Relaxed structures: Ca2Pt2Sn

Films of Ca2Pt2Sn with (100) faces were cut to different thicknesses. Each has the bulk's composition, and bare surfaces. Indices refer to the conventional cell of the ordered crystal (Immm). The in-plane lattice was held at the bulk's, and all atoms relaxed.

Ca2Pt2Sn (Immm), relaxed in PBEsol:
{"group": "Immm", "cell": {"a": 4.439, "b": 5.685, "c": 8.753}, "sites": [["Ca", "4i", 0, 0, 0.301], ["Pt", "4g", 0, 0.266, 0], ["Sn", "2b", 0, 0.5, 0.5]]}

The (100) surface of Ca2Pt2Sn (Immm), 4.4 Å film, relaxed in r2SCAN:
10
Lattice="8.8455 0 0 0 5.7388 0 0 0 15.2177" pbc="T T F"
Sn 0 0 5.928
Ca 2.132 2.869 6.406
Ca 6.713 2.869 6.406
Pt 4.423 1.292 7.244
Pt 4.423 4.446 7.244
Pt 0 1.577 7.974
Pt 0 4.162 7.974
Ca 2.291 0 8.811
Ca 6.555 0 8.811
Sn 4.423 2.869 9.29

The (100) surface of Ca2Pt2Sn (Immm), 4.4 Å film, relaxed in PBEsol:
10
Lattice="8.7535 0 0 0 5.6855 0 0 0 15.2177" pbc="T T F"
Sn 0 0 5.959
Ca 2.081 2.843 6.42
Ca 6.672 2.843 6.42
Pt 4.377 1.289 7.198
Pt 4.377 4.397 7.198
Pt 0 1.554 8.02
Pt 0 4.131 8.02
Ca 2.295 0 8.797
Ca 6.458 0 8.797
Sn 4.377 2.843 9.259

The (100) surface of Ca2Pt2Sn (Immm), 6.7 Å film, relaxed in r2SCAN:
15
Lattice="8.8455 0 0 0 5.7388 0 0 0 17.4354" pbc="T T F"
Ca 1.97 2.869 6.521
Ca 6.876 2.869 6.521
Sn 0 0 6.561
Pt 4.423 1.29 6.645
Pt 4.423 4.449 6.645
Ca 2.673 0 8.718
Ca 6.172 0 8.718
Pt 0 1.562 8.718
Sn 4.423 2.869 8.718
Pt 0 4.177 8.718
Pt 4.423 1.29 10.791
Pt 4.423 4.449 10.791
Sn 0 0 10.875
Ca 1.97 2.869 10.914
Ca 6.876 2.869 10.914

The (100) surface of Ca2Pt2Sn (Immm), 6.7 Å film, relaxed in PBEsol:
15
Lattice="8.7535 0 0 0 5.6855 0 0 0 17.4354" pbc="T T F"
Ca 1.945 2.843 6.53
Ca 6.809 2.843 6.53
Sn 0 0 6.558
Pt 4.377 1.283 6.643
Pt 4.377 4.402 6.643
Ca 2.65 0 8.718
Ca 6.104 0 8.718
Pt 0 1.543 8.718
Sn 4.377 2.843 8.718
Pt 0 4.142 8.718
Pt 4.377 1.283 10.793
Pt 4.377 4.402 10.793
Sn 0 0 10.878
Ca 1.945 2.843 10.905
Ca 6.809 2.843 10.905

The (100) surface of Ca2Pt2Sn (Immm), 8.9 Å film, relaxed in r2SCAN:
20
Lattice="8.8455 0 0 0 5.7388 0 0 0 19.6532" pbc="T T F"
Sn 0 0 6.28
Ca 1.914 2.869 6.513
Ca 6.932 2.869 6.513
Pt 4.423 1.334 6.752
Pt 4.423 4.405 6.752
Pt 0 1.503 8.482
Pt 0 4.236 8.482
Ca 2.673 0 8.743
Ca 6.172 0 8.743
Sn 4.423 2.869 8.923
Sn 0 0 10.73
Ca 1.749 2.869 10.91
Ca 7.096 2.869 10.91
Pt 4.423 1.366 11.171
Pt 4.423 4.373 11.171
Pt 0 1.535 12.901
Pt 0 4.204 12.901
Ca 2.509 0 13.14
Ca 6.337 0 13.14
Sn 4.423 2.869 13.373

The (100) surface of Ca2Pt2Sn (Immm), 8.9 Å film, relaxed in PBEsol:
20
Lattice="8.7535 0 0 0 5.6855 0 0 0 19.6532" pbc="T T F"
Sn 0 0 6.295
Ca 1.895 2.843 6.516
Ca 6.858 2.843 6.516
Pt 4.377 1.322 6.754
Pt 4.377 4.363 6.754
Pt 0 1.495 8.498
Pt 0 4.19 8.498
Ca 2.64 0 8.737
Ca 6.114 0 8.737
Sn 4.377 2.843 8.916
Sn 0 0 10.737
Ca 1.737 2.843 10.916
Ca 7.016 2.843 10.916
Pt 4.377 1.347 11.155
Pt 4.377 4.338 11.155
Pt 0 1.521 12.899
Pt 0 4.165 12.899
Ca 2.482 0 13.137
Ca 6.272 0 13.137
Sn 4.377 2.843 13.358
